Relaxed structures: HfZr3O8

In HfZr3O8, every O atom was replaced by S or Se. Each began in the structure of HfZr3O8, and the atoms and the lattice relaxed within its symmetry.

HfZr3O8 (P4/mmm), unstable to distortion according to a learned potential, relaxed in PBEsol (VASP):
{"group": "P4/mmm", "cell": {"a": 3.574, "c": 10.112}, "sites": [["Hf", "1c", 0.5, 0.5, 0], ["O", "4i", 0, 0.5, 0.1235], ["O", "4i", 0, 0.5, 0.3746], ["Zr", "1d", 0.5, 0.5, 0.5], ["Zr", "2g", 0, 0, 0.2492]]}

HfZr3Se8 (P4/mmm), unstable to distortion according to a learned potential, relaxed in PBEsol (VASP):
{"group": "P4/mmm", "cell": {"a": 4.597, "c": 13.003}, "sites": [["Hf", "1c", 0.5, 0.5, 0], ["Se", "4i", 0, 0.5, 0.1235], ["Se", "4i", 0, 0.5, 0.3748], ["Zr", "1d", 0.5, 0.5, 0.5], ["Zr", "2g", 0, 0, 0.2494]]}
